Crystal record: Mn2CoIrSi2 (Pmc21)

Mn2CoIrSi2 was built from MnCoSi (Pnma) by replacing 50% of the Co by Ir in an ordered pattern.

The geometry is from LDA (VASP, 500 eV cutoff) under symmetry constraints. Single-point runs followed with r2SCAN+rVV10 (VASP). Values from the machine-learned potential PET-OMat-S follow a separate relaxation.

Computing times, on virtual CPUs of a shared server
Method | k-points | One run
LDA (VASP) | 6×9×5 | 3.4 min on 8 CPUs
r2SCAN+rVV10 (VASP) | 6×9×5 | 17 min on 16 CPUs
PET-OMat-S | n/a | under 1 s on 1 CPU
One run is the wall time to compute the 12-atom cell from scratch, at fixed geometry with those k-points, plus any analysis of its bands, orbitals and charges, which differs between methods.

The density of states is a broadened average over interpolated bands, and can be 20% or more from the value at the Fermi level itself. The formation energy's elemental references include antiferromagnetic fcc Mn. Bulk Mn2CoIrSi2 was computed with parallel spins. At its relaxed geometry under LDA, one antiparallel start ends about 40 meV per magnetic atom higher, and no other order was tried.

data_Mn2CoIrSi2
_symmetry_space_group_name_H-M 'Pmc21'
_symmetry_Int_Tables_number 26
_cell_length_a 3.665
_cell_length_b 6.927
_cell_length_c 5.654
_cell_angle_alpha 90
_cell_angle_beta 90
_cell_angle_gamma 90
loop_
_atom_site_label
_atom_site_fract_x
_atom_site_fract_y
_atom_site_fract_z
Si1 0.5 0.3887 0.2451
Si2 0 0.1434 0.7463
Mn1 0 0.5614 0.033
Mn2 0.5 0.0652 0.4673
Co1 0.5 0.6924 0.3492
Ir1 0 0.188 0.1592

Formation energy (eV/atom): LDA gives −0.407, PET-OMat-S gives −0.499
Spin moment per atom (μB): LDA gives 0.84, r2SCAN+rVV10 gives 1.22
Volume per atom (Å³): LDA gives 11.96, PET-OMat-S gives 12.98
Bulk modulus (GPa): PET-OMat-S gives 154
Density of states within 0.4 eV of E_F (states/eV per atom): LDA gives 0.87, r2SCAN+rVV10 gives 0.39

It has no band gap in LDA, and the states at the Fermi level are mainly Mn d and Co d.

At 0 K, PET-OMat-S finds no imaginary vibration in a supercell of 48 atoms. Its LDA energy of mixing from MnCoSi and MnIrSi in the Pnma structure is +14 meV/atom.